Crystal record: BaSr3O3 (Imm2)

BaSr3O3 was derived from Ba4O3 (P-43m) by replacing 75% of the Ba by Sr in an ordered pattern, then rearranging the Sr and Ba atoms into a pattern of space group Imm2.

Method
We optimised the atoms and lattice with plane-wave HSE06 in VASP, keeping the symmetry. For comparison we relaxed it with r2SCAN (VASP), the machine-learned potential SevenNet-l3i5 and PBEsol (VASP).

Computing times, on virtual CPUs of a shared AMD EPYC server
Method | k-points | One run
HSE06 (VASP) | 2×2×2 | 4.7 min on 16 CPUs
PBEsol (VASP) | 4×4×4 | 5.7 min on 2 CPUs
r2SCAN (VASP) | 4×4×4 | 4 min on 8 CPUs
G0W0@PBEsol (VASP) | 2×2×2 | 24 min on 16 CPUs
SevenNet-l3i5 | n/a | under 1 s on 1 CPU
One run is the wall time to compute the 14-atom cell from scratch, at fixed geometry with those k-points, plus any analysis of its bands, orbitals and charges, which differs between methods. Semilocal runs correct the energies, forces and stresses of HSE06 (VASP) for a coarse k-mesh, and a single run's time leaves them out.

The HSE06 k-mesh is coarse, which can put its gap about 0.05 eV off.

Structure
data_BaSr3O3
_symmetry_space_group_name_H-M 'Imm2'
_symmetry_Int_Tables_number 44
_cell_length_a 8.148
_cell_length_b 8.229
_cell_length_c 11.559
_cell_angle_alpha 90
_cell_angle_beta 90
_cell_angle_gamma 90
loop_
_atom_site_label
_atom_site_fract_x
_atom_site_fract_y
_atom_site_fract_z
O1 0 0.5 0.0191
O2 0.5 0 0.0098
O3 0.2486 0.259 0.2572
Sr1 0 0.2654 0.1423
Sr2 0 0.2649 0.6425
Sr3 0.2638 0 0.8779
Ba1 0.2625 0 0.3781

Ba has 3 O at 2.53 to 2.55 Å; Sr has 3 O at 2.40 to 2.47 Å.

Properties
Band gap (eV): HSE06 gives 0.65, r2SCAN gives 0.47, PBEsol gives 0.27
Formation energy (eV/atom): HSE06 gives −2.192, r2SCAN gives −2.347, SevenNet-l3i5 gives −2.129, PBEsol gives −2.224
Volume per atom (Å³): HSE06 gives 27.68, r2SCAN gives 27.79, SevenNet-l3i5 gives 28.27, PBEsol gives 26.98
Bulk modulus (GPa): SevenNet-l3i5 gives 42
Harmonic-mean hole mass (m_e): r2SCAN gives 0.59

In HSE06 the gap is direct in this ordered cell. TASK in the program GPAW has no result, as it didn't converge within the allowed steps. The hybrid M06-2X in the program VASP has no result, as it failed a test of convergence.

Stability
At 0 K, SevenNet-l3i5 finds no imaginary vibration at the zone centre.